Relaxed structures: MoReTe4

In MoReTe4, every Re atom was replaced by Nb, Ta or W. Each began in the structure of MoReTe4, and the atoms and the lattice relaxed within its symmetry.

MoTaTe4 (P-6m2), relaxed in rev-vdW-DF2 (VASP):
{"group": "P-6m2", "cell": {"a": 3.606, "c": 13.893}, "sites": [["Mo", "1e", "2/3", "1/3", 0], ["Ta", "1d", "1/3", "2/3", 0.5], ["Te", "2h", "1/3", "2/3", 0.1287], ["Te", "2i", "2/3", "1/3", 0.3662]]}
